Relaxed structures: HfTiGe2Si2

One point defect at a time was put into HfTiGe2Si2: Si vacancy; C interstitial. The perfect cell has 36 atoms. Its lattice was held, and the atoms relaxed.

A neutral Si vacancy in HfTiGe2Si2 (F222), 36-atom cell, relaxed in r2SCAN:
35
Lattice="0 -8.59 0 -7.5225 0 4.4249 -7.5225 0 -4.4249" pbc="T T T"
Ge -7.489 -7.243 -4.399
Ti -7.527 -4.289 -4.415
Hf -8.784 -6.448 -2.214
Si -6.269 -5.04 -2.212
Si -8.786 -3.55 -2.21
Hf -6.269 -2.169 -2.212
Si -8.705 -0.708 -2.204
Si -3.833 -0.708 -2.221
Ti -12.517 -8.585 -0.06
Ge -10.03 -7.236 0
Ge -5.049 -7.243 -0.026
Ge -12.583 -5.727 0.041
Ge -7.477 -5.727 -0.041
Ge -2.508 -5.673 0
Ti -10.03 -4.319 0
Ti -5.011 -4.289 -0.01
Ge -12.521 -2.942 -0.008
Ge -7.539 -2.942 0.008
Ge -2.508 -2.921 0
Ge -10.03 -1.369 0
Ge -15.006 -1.334 0.019
Ge -5.054 -1.334 -0.019
Ti -2.508 -0.028 0
Ti -7.543 -8.585 0.06
Si -8.76 -7.804 2.247
Si -3.778 -7.804 2.177
Hf -11.276 -6.448 2.214
Hf -6.269 -6.437 2.212
Si -8.763 -5.047 2.206
Si -3.775 -5.047 2.218
Si -11.274 -3.55 2.21
Si -6.269 -3.527 2.212
Hf -8.783 -2.12 2.226
Hf -3.754 -2.12 2.199
Si -6.269 -0.752 2.212

A neutral Si vacancy in HfTiGe2Si2 (F222), 36-atom cell, relaxed in PBEsol:
35
Lattice="0 -8.5125 0 -7.4726 0 4.4137 -7.4726 0 -4.4137" pbc="T T T"
Ge -7.425 -7.172 -4.378
Ti -7.478 -4.254 -4.406
Hf -8.717 -6.393 -2.207
Hf -3.737 -6.393 -2.207
Si -6.227 -4.981 -2.207
Si -8.725 -3.524 -2.206
Hf -6.227 -2.12 -2.207
Si -8.661 -0.699 -2.2
Si -3.793 -0.699 -2.213
Ti -12.434 -8.509 -0.052
Ge -9.963 -7.16 0
Ge -5.029 -7.172 -0.036
Ge -12.489 -5.672 0.031
Ge -7.437 -5.672 -0.031
Ge -2.491 -5.641 0
Ti -9.963 -4.276 0
Ti -4.976 -4.254 -0.008
Ge -12.443 -2.902 -0.004
Ge -7.484 -2.902 0.004
Ge -2.491 -2.887 0
Ge -9.963 -1.368 0
Ge -14.916 -1.343 0.011
Ge -5.011 -1.343 -0.011
Ti -2.491 -0.025 0
Ti -7.493 -8.509 0.052
Si -8.701 -7.746 2.241
Si -3.753 -7.746 2.173
Hf -6.227 -6.382 2.207
Si -8.708 -4.991 2.202
Si -3.746 -4.991 2.212
Si -11.202 -3.524 2.206
Si -6.227 -3.512 2.207
Hf -8.724 -2.104 2.216
Hf -3.73 -2.104 2.197
Si -6.227 -0.731 2.207

A neutral C interstitial in HfTiGe2Si2 (F222), 36-atom cell, relaxed in r2SCAN:
{"group": "C2", "cell": {"a": 15.045, "b": 8.85, "c": 8.59, "beta": 90.0}, "sites": [["C", "2b", 0, 0.1994, 0.5], ["Ge", "4c", 0.0009, 0.0009, 0.1551], ["Ge", "4c", 0.0009, 0.512, 0.3404], ["Ge", "4c", 0.1658, 0.4994, 0.1594], ["Ge", "4c", 0.1671, 0, 0.3405], ["Ge", "4c", 0.1673, 0.5051, 0.8441], ["Ge", "4c", 0.1686, 0.0019, 0.6596], ["Hf", "4c", 0.0796, 0.2517, 0.2633], ["Hf", "4c", 0.0843, 0.7548, 0.7504], ["Hf", "4c", 0.2499, 0.2519, 0.7529], ["Si", "4c", 0.0827, 0.2512, 0.9123], ["Si", "4c", 0.084, 0.7529, 0.086], ["Si", "4c", 0.086, 0.7481, 0.4073], ["Si", "4c", 0.0924, 0.2775, 0.6082], ["Si", "4c", 0.2488, 0.2521, 0.0905], ["Si", "4c", 0.2489, 0.2537, 0.4131], ["Ti", "2a", 0, 0.5045, 0], ["Ti", "2b", 0, 0.9806, 0.5], ["Ti", "4c", 0.1674, 0.0017, 0.9998], ["Ti", "4c", 0.1685, 0.5095, 0.4996]]}

A neutral C interstitial in HfTiGe2Si2 (F222), 36-atom cell, relaxed in PBEsol:
{"group": "C2", "cell": {"a": 14.945, "b": 8.827, "c": 8.512, "beta": 90.0}, "sites": [["C", "2b", 0, 0.2005, 0.5], ["Ge", "4c", 0.0008, 0.0009, 0.157], ["Ge", "4c", 0.0008, 0.5117, 0.34], ["Ge", "4c", 0.1655, 0.4991, 0.161], ["Ge", "4c", 0.1671, 0.0002, 0.3393], ["Ge", "4c", 0.1672, 0.5049, 0.8425], ["Ge", "4c", 0.1683, 0.0028, 0.6612], ["Hf", "4c", 0.0791, 0.2515, 0.2646], ["Hf", "4c", 0.0845, 0.7548, 0.7499], ["Hf", "4c", 0.2495, 0.7518, 0.2461], ["Si", "4c", 0.0829, 0.2511, 0.9162], ["Si", "4c", 0.0837, 0.7528, 0.0845], ["Si", "4c", 0.0858, 0.7486, 0.4092], ["Si", "4c", 0.0941, 0.2764, 0.6084], ["Si", "4c", 0.2489, 0.2521, 0.0896], ["Si", "4c", 0.2491, 0.254, 0.4149], ["Ti", "2a", 0, 0.5042, 0], ["Ti", "2b", 0, 0.9814, 0.5], ["Ti", "4c", 0.1675, 0.0015, 0.9999], ["Ti", "4c", 0.1686, 0.5095, 0.4994]]}
